Relaxed structures: Ta2Mn3Ge

In Ta2Mn3Ge, one Ta atom in 8 was replaced by Ti or Nb. All runs used one cell of 24 atoms, in which the atoms and the lattice relaxed.

Ta2Mn3Ge (R-3m), spin-polarized, relaxed in r2SCAN:
{"group": "R-3m", "cell": {"a": 4.91, "c": 11.988}, "sites": [["Ge", "3a", 0, 0, 0], ["Mn", "9d", 0, 0.5, 0.5], ["Ta", "6c", 0, 0, 0.376]]}

Ta2Mn3Ge (R-3m), spin-polarized, relaxed in PBEsol:
{"group": "R-3m", "cell": {"a": 4.821, "c": 11.891}, "sites": [["Ge", "3a", 0, 0, 0], ["Mn", "9d", 0, 0.5, 0.5], ["Ta", "6c", 0, 0, 0.3772]]}

Ti substituting for Ta in Ta2Mn3Ge (R-3m), 1 in 8, spin-polarized, relaxed in r2SCAN (doubtful):
{"group": "R3m", "cell": {"a": 9.853, "c": 11.963}, "sites": [["Ge", "3a", 0, 0, 0.9998], ["Ge", "9b", 0.0012, 0.5006, 0.0002], ["Mn", "9b", 0.0832, 0.1663, 0.1669], ["Mn", "9b", 0.1664, 0.0832, 0.8331], ["Mn", "18c", 0.0001, 0.2508, 0.5002], ["Ta", "3a", 0, 0, 0.6222], ["Ta", "9b", 0.001, 0.5005, 0.3757], ["Ta", "9b", 0.1667, 0.3335, 0.9581], ["Ti", "3a", 0, 0, 0.3751]]}

Ti substituting for Ta in Ta2Mn3Ge (R-3m), 1 in 8, spin-polarized, relaxed in PBEsol:
{"group": "R3m", "cell": {"a": 9.619, "c": 11.886}, "sites": [["Ge", "3a", 0, 0, 0.0005], ["Ge", "9b", 0.1681, 0.3362, 0.3329], ["Mn", "9b", 0.0833, 0.1665, 0.1671], ["Mn", "9b", 0.1659, 0.0829, 0.8334], ["Mn", "18c", 0.0002, 0.2495, 0.4997], ["Ta", "3a", 0, 0, 0.3793], ["Ta", "9b", 0.0007, 0.5004, 0.377], ["Ta", "9b", 0.1671, 0.3343, 0.956], ["Ti", "3a", 0, 0, 0.6231]]}

Nb substituting for Ta in Ta2Mn3Ge (R-3m), 1 in 8, spin-polarized, relaxed in r2SCAN:
{"group": "R3m", "cell": {"a": 9.828, "c": 11.999}, "sites": [["Ge", "3a", 0, 0, 0.9996], ["Ge", "9b", 0.0008, 0.5004, 0.0001], ["Mn", "9b", 0.0834, 0.1669, 0.166], ["Mn", "9b", 0.1664, 0.0832, 0.8331], ["Mn", "18c", 0.0002, 0.2504, 0.5005], ["Nb", "3a", 0, 0, 0.3762], ["Ta", "3a", 0, 0, 0.6247], ["Ta", "9b", 0.0001, 0.5, 0.3758], ["Ta", "9b", 0.0004, 0.5002, 0.6239]]}

Nb substituting for Ta in Ta2Mn3Ge (R-3m), 1 in 8, spin-polarized, relaxed in PBEsol:
{"group": "R3m", "cell": {"a": 9.64, "c": 11.9}, "sites": [["Ge", "3a", 0, 0, 0.0002], ["Ge", "9b", 0.1671, 0.3342, 0.3331], ["Mn", "9b", 0.0834, 0.1667, 0.1667], ["Mn", "9b", 0.167, 0.0835, 0.8339], ["Mn", "18c", 0.0001, 0.2505, 0.4996], ["Nb", "3a", 0, 0, 0.6228], ["Ta", "3a", 0, 0, 0.3774], ["Ta", "9b", 0.1667, 0.3334, 0.9562], ["Ta", "9b", 0.1667, 0.3334, 0.7106]]}

Nb substituting for Ta in Ta2Mn3Ge (R-3m), 1 in 8, spin-polarized, relaxed in HSE06 (doubtful):
{"group": "R3m", "cell": {"a": 10.398, "c": 12.414}, "sites": [["Ge", "3a", 0, 0, 0.9989], ["Ge", "9b", 0.004, 0.502, 0.0005], ["Mn", "9b", 0.0835, 0.1669, 0.1651], ["Mn", "9b", 0.1666, 0.0833, 0.8325], ["Mn", "18c", 0.0834, 0.4167, 0.1679], ["Nb", "3a", 0, 0, 0.3709], ["Ta", "3a", 0, 0, 0.6291], ["Ta", "9b", 0.0002, 0.5001, 0.3729], ["Ta", "9b", 0.1669, 0.3338, 0.9603]]}
